Computed properties of Ba2Mg4BiAs3 (Cm)

This crystal was derived from BaMg2Bi2 (P-3m1) by replacing 75% of the Bi by As in an ordered pattern.

How was it computed?
We optimised the atoms and lattice with plane-wave PBEsol in VASP, keeping the symmetry. For comparison we relaxed it with the machine-learned potential PET-OMAD-S.

Computing times, on virtual CPUs of a shared Intel Xeon server
Method | k-points | One run
PBEsol (VASP) | 5×5×5 | 5.5 min on 1 CPU
PET-OMAD-S | n/a | under 1 s on 1 CPU
One run is the wall time to compute the 10-atom cell from scratch, at fixed geometry with those k-points, plus any analysis of its bands, orbitals and charges, which differs between methods.

Spin-orbit coupling is left out of the properties listed below, though the crystal holds Bi. The thermal expansion is from quasi-harmonic theory to first order, for the perfect crystal. Against 85 measured crystals, PBEsol's mean coefficient was typically 8% off in insulators and 12% in metals, mostly too low, and one time in ten a quarter off or more. The phonons were computed in supercells, with k-meshes of their own. The learned potential's expansion is only a rough guide: typically 10% off PBEsol's, and at times a third or more.

What does the calculation predict?
Method | Band gap (eV) | Formation energy (eV/atom) | Volume per atom (Å³) | Mean linear thermal expansion coefficient at 300 K (10⁻⁶/K)
PBEsol | 0.64 | −0.856 | 28.08 | 13.3
PET-OMAD-S | n/a | −0.843 | 28.18 | 14.6

In PBEsol the gap is indirect; the valence edge is mainly Bi p and As p.

What is known of its stability?
At 0 K, PBEsol finds no imaginary vibration at the zone centre. Its PBEsol energy of mixing from BaMg2Bi2 and BaMg2As2 in the P-3m1 structure is +22 meV/atom.

Where are the atoms?
The crystal is monoclinic, Cm (No. 8), with a = 17.461 Å, b = 4.561 Å, c = 7.901 Å, β = 116.8°. Its sites are Mg 2a (0.6859, 0, 0.015), 2a (0.1849, 0, 0.522), 2a (0.3087, 0, 0.991), 2a (0.8087, 0, 0.459); Ba 2a (0.0069, 0, 0.016), 2a (0.5020, 0, 0.493); As 2a (0.1337, 0, 0.801), 2a (0.6357, 0, 0.302), 2a (0.8632, 0, 0.195); Bi 2a (0.3703, 0, 0.706).